Relaxed structures: In3Ga4P6As

One point defect at a time was put into In3Ga4P6As: As-on-Ga antisite (site 4 of 4); In vacancy (site 2 of 3); In vacancy (site 3 of 3). The perfect cell has 28 atoms. Its lattice was held, and the atoms relaxed.

A neutral As-on-Ga antisite (site 4 of 4) in In3Ga4P6As (Cm), 28-atom cell, relaxed in r2SCAN:
28
Lattice="0 -8.0101 0 8.7675 -2.0025 -0.0043 5.0714 2.0025 9.1136" pbc="T T T"
Ga 8.73 -5.98 0.028
Ga 8.752 -2.018 0.041
P 4.567 -8.152 0.83
P 4.545 -3.892 0.833
As 3.225 -6.013 1.236
Ga 3.203 -2.008 1.246
P 7.845 -6.006 2.203
P 7.904 -2.008 2.222
In 6.396 -8.038 2.573
In 6.384 -3.984 2.572
P 2.518 -2.008 3.514
P 2.486 -5.989 3.602
In 9.754 -5.983 3.872
In 9.799 -2.015 3.885
P 5.441 -3.997 4.928
P 5.436 -0.007 4.926
Ga 4.192 -6.005 5.219
Ga 4.157 -2.005 5.214
P 8.857 -6.004 6.243
P 8.85 -1.999 6.232
In 7.366 -4.001 6.585
In 7.362 0.004 6.585
As 12.015 -8.025 7.481
As 11.966 -3.998 7.493
Ga 10.613 -6.038 7.808
Ga 10.586 -1.983 7.802
P 6.268 -3.991 8.87
P 6.375 0.001 8.93

A neutral As-on-Ga antisite (site 4 of 4) in In3Ga4P6As (Cm), 28-atom cell, relaxed in PBEsol:
28
Lattice="0 -7.9856 0 8.7342 -1.9964 -0.0036 5.0529 1.9964 9.0829" pbc="T T T"
Ga 8.702 -5.963 0.029
Ga 8.722 -2.013 0.041
P 4.541 -8.117 0.831
P 4.525 -3.884 0.834
As 3.217 -5.994 1.23
Ga 3.187 -2.002 1.244
P 7.814 -5.989 2.197
P 7.871 -2.001 2.216
In 6.369 -8.012 2.565
In 6.36 -3.973 2.565
P 2.506 -2.003 3.505
P 2.48 -5.971 3.583
In 9.717 -5.968 3.858
In 9.762 -2.007 3.871
P 5.424 -3.984 4.912
P 5.416 -0.008 4.909
Ga 4.179 -5.985 5.2
Ga 4.144 -2 5.198
P 8.822 -5.987 6.219
P 8.815 -1.992 6.209
In 7.34 -3.99 6.563
In 7.334 0.003 6.561
As 11.969 -7.998 7.458
As 11.922 -3.986 7.47
Ga 10.571 -6.017 7.783
Ga 10.546 -1.977 7.777
P 6.254 -3.981 8.843
P 6.352 0 8.898

A neutral In vacancy (site 2 of 3) in In3Ga4P6As (Cm), 28-atom cell, relaxed in r2SCAN:
27
Lattice="0 -8.0101 0 8.7675 -2.0025 -0.0043 5.0714 2.0025 9.1136" pbc="T T T"
Ga 8.785 -6.008 0.044
Ga 8.782 -2.005 0.104
P 4.497 -8.018 0.874
P 4.458 -3.996 0.883
Ga 3.191 -6.031 1.332
Ga 3.177 -1.979 1.31
P 7.859 -6.008 2.208
P 8.06 -2.01 2.342
In 6.435 -3.933 2.545
In 6.445 -8.084 2.563
P 2.37 -1.845 3.538
P 2.372 -6.169 3.559
In 9.813 -6.005 3.856
P 5.393 -3.997 4.902
P 5.442 -0.004 4.927
Ga 4.109 -6.031 5.166
Ga 4.091 -1.971 5.158
P 8.967 -2.008 6.024
P 8.854 -6.002 6.224
In 7.395 -3.936 6.533
In 7.427 -0.07 6.55
As 11.994 -8.021 7.521
As 11.993 -3.995 7.502
Ga 10.579 -6.005 7.834
Ga 10.517 -2.003 7.791
P 6.409 -4.003 8.914
P 6.402 -0.004 8.907

A neutral In vacancy (site 2 of 3) in In3Ga4P6As (Cm), 28-atom cell, relaxed in PBEsol:
27
Lattice="0 -7.9856 0 8.7342 -1.9964 -0.0036 5.0529 1.9964 9.0829" pbc="T T T"
Ga 8.759 -5.99 0.043
Ga 8.753 -1.999 0.117
P 4.486 -7.997 0.885
P 4.437 -3.98 0.896
Ga 3.157 -1.969 1.329
Ga 3.178 -6.015 1.351
P 7.84 -5.99 2.208
P 8.106 -2.007 2.391
In 6.429 -3.904 2.533
In 6.443 -8.078 2.556
P 2.296 -1.757 3.539
P 2.307 -6.224 3.562
In 9.811 -5.986 3.836
P 5.355 -3.98 4.872
P 5.422 -0.006 4.906
Ga 4.078 -6.017 5.139
Ga 4.052 -1.958 5.128
P 8.958 -2.008 5.928
P 8.818 -5.983 6.191
In 7.366 -3.912 6.494
In 7.412 -0.086 6.517
As 11.947 -8.002 7.504
As 11.942 -3.976 7.478
Ga 10.535 -5.987 7.81
Ga 10.449 -1.996 7.762
P 6.397 -3.991 8.877
P 6.388 -0.004 8.868

A neutral In vacancy (site 3 of 3) in In3Ga4P6As (Cm), 28-atom cell, spin-polarized, relaxed in r2SCAN:
27
Lattice="0 -8.0101 0 8.7675 -2.0025 -0.0043 5.0714 2.0025 9.1136" pbc="T T T"
Ga 8.77 -6.031 0.144
Ga 8.766 -1.98 0.139
P 4.463 -8.014 0.792
P 4.531 -4.002 0.857
Ga 3.259 -5.991 1.261
Ga 3.248 -2.02 1.269
P 7.71 -6.234 2.226
P 7.711 -1.766 2.223
In 6.488 -3.999 2.528
P 2.508 -6.006 3.507
P 2.463 -2.004 3.505
In 9.699 -6.031 3.78
In 9.7 -1.979 3.772
P 5.463 -4.001 4.894
P 5.417 -0.005 5.006
Ga 4.176 -5.99 5.17
Ga 4.155 -2.023 5.165
P 8.892 -6.009 6.22
P 8.894 -2.002 6.204
In 7.374 -4.001 6.582
In 7.383 -0.005 6.618
As 12.054 -8.023 7.5
As 12.052 -3.995 7.504
Ga 10.643 -6.012 7.81
Ga 10.605 -2.003 7.817
P 6.417 -4.01 8.936
P 6.382 0.004 8.978

A neutral In vacancy (site 3 of 3) in In3Ga4P6As (Cm), 28-atom cell, spin-polarized, relaxed in PBEsol (doubtful):
27
Lattice="0 -7.9856 0 8.7342 -1.9964 -0.0036 5.0529 1.9964 9.0829" pbc="T T T"
Ga 8.726 -1.974 0.139
Ga 8.738 -6.014 0.153
P 4.5 -3.991 0.865
P 4.602 -7.992 0.954
Ga 3.279 -6.022 1.268
Ga 3.262 -1.968 1.259
P 7.649 -6.25 2.236
P 7.643 -1.719 2.221
In 6.458 -3.983 2.529
P 2.49 -5.984 3.505
P 2.435 -1.998 3.491
In 9.647 -6.015 3.795
In 9.644 -1.968 3.766
P 5.484 -0.007 4.715
P 5.418 -3.989 4.883
Ga 4.2 -6.041 5.142
Ga 4.17 -1.95 5.129
P 8.835 -6.009 6.23
P 8.837 -1.978 6.193
In 7.258 -0.006 6.53
In 7.337 -3.989 6.555
As 12.005 -7.991 7.467
As 12.006 -3.99 7.474
Ga 10.563 -1.994 7.8
Ga 10.573 -5.996 7.853
P 6.403 -4.004 8.917
P 6.357 0.01 8.942
